Relaxed structures: BiSb

In BiSb, every Bi atom was replaced by As, In or Pb. Each began in the structure of BiSb, and the atoms and the lattice relaxed within its symmetry.

BiSb (P4/mmm), unstable to distortion according to a learned potential, relaxed in PBEsol (VASP):
{"group": "P4/mmm", "cell": {"a": 3.157, "c": 6.28}, "sites": [["Bi", "1b", 0, 0, 0.5], ["Sb", "1a", 0, 0, 0]]}

BiSb (P4/mmm), unstable to distortion according to a learned potential, relaxed in PBE (Quantum ESPRESSO):
{"group": "P4/mmm", "cell": {"a": 3.207, "c": 6.381}, "sites": [["Bi", "1b", 0, 0, 0.5], ["Sb", "1a", 0, 0, 0]]}

BiSb (P4/mmm), unstable to distortion according to a learned potential, relaxed in r2SCAN+rVV10 (VASP):
{"group": "P4/mmm", "cell": {"a": 3.173, "c": 6.31}, "sites": [["Bi", "1b", 0, 0, 0.5], ["Sb", "1a", 0, 0, 0]]}

AsSb (P4/mmm), unstable to distortion according to a learned potential, relaxed in PBEsol (VASP):
{"group": "P4/mmm", "cell": {"a": 2.929, "c": 5.677}, "sites": [["As", "1b", 0, 0, 0.5], ["Sb", "1a", 0, 0, 0]]}

AsSb (P4/mmm), unstable to distortion according to a learned potential, relaxed in PBE (Quantum ESPRESSO):
{"group": "P4/mmm", "cell": {"a": 2.972, "c": 5.776}, "sites": [["As", "1b", 0, 0, 0.5], ["Sb", "1a", 0, 0, 0]]}

AsSb (P4/mmm), unstable to distortion according to a learned potential, relaxed in r2SCAN+rVV10 (VASP):
{"group": "P4/mmm", "cell": {"a": 2.944, "c": 5.674}, "sites": [["As", "1b", 0, 0, 0.5], ["Sb", "1a", 0, 0, 0]]}

InSb (P4/mmm), unstable to distortion according to a learned potential, relaxed in PBEsol (VASP):
{"group": "P4/mmm", "cell": {"a": 3.028, "c": 6.118}, "sites": [["In", "1b", 0, 0, 0.5], ["Sb", "1a", 0, 0, 0]]}

InSb (P4/mmm), unstable to distortion according to a learned potential, relaxed in PBE (Quantum ESPRESSO):
{"group": "P4/mmm", "cell": {"a": 3.082, "c": 6.235}, "sites": [["In", "1b", 0, 0, 0.5], ["Sb", "1a", 0, 0, 0]]}

InSb (P4/mmm), unstable to distortion according to a learned potential, relaxed in r2SCAN+rVV10 (VASP):
{"group": "P4/mmm", "cell": {"a": 3.035, "c": 6.163}, "sites": [["In", "1b", 0, 0, 0.5], ["Sb", "1a", 0, 0, 0]]}

PbSb (P4/mmm), unstable to distortion according to a learned potential, relaxed in PBEsol (VASP):
{"group": "P4/mmm", "cell": {"a": 3.104, "c": 6.333}, "sites": [["Pb", "1b", 0, 0, 0.5], ["Sb", "1a", 0, 0, 0]]}

PbSb (P4/mmm), unstable to distortion according to a learned potential, relaxed in PBE (Quantum ESPRESSO):
{"group": "P4/mmm", "cell": {"a": 3.157, "c": 6.452}, "sites": [["Pb", "1b", 0, 0, 0.5], ["Sb", "1a", 0, 0, 0]]}

PbSb (P4/mmm), unstable to distortion according to a learned potential, relaxed in r2SCAN+rVV10 (VASP):
{"group": "P4/mmm", "cell": {"a": 3.115, "c": 6.375}, "sites": [["Pb", "1b", 0, 0, 0.5], ["Sb", "1a", 0, 0, 0]]}

InSb (P4/mmm), held on the lattice of BiSb, relaxed in PBEsol (VASP):
{"group": "P4/mmm", "cell": {"a": 3.157, "c": 6.28}, "sites": [["In", "1b", 0, 0, 0.5], ["Sb", "1a", 0, 0, 0]]}

InSb (P4/mmm), held on the lattice of BiSb, relaxed in PBE (Quantum ESPRESSO):
{"group": "P4/mmm", "cell": {"a": 3.207, "c": 6.381}, "sites": [["In", "1b", 0, 0, 0.5], ["Sb", "1a", 0, 0, 0]]}

InSb (P4/mmm), held on the lattice of BiSb, relaxed in r2SCAN+rVV10 (VASP):
{"group": "P4/mmm", "cell": {"a": 3.173, "c": 6.311}, "sites": [["In", "1b", 0, 0, 0.5], ["Sb", "1a", 0, 0, 0]]}
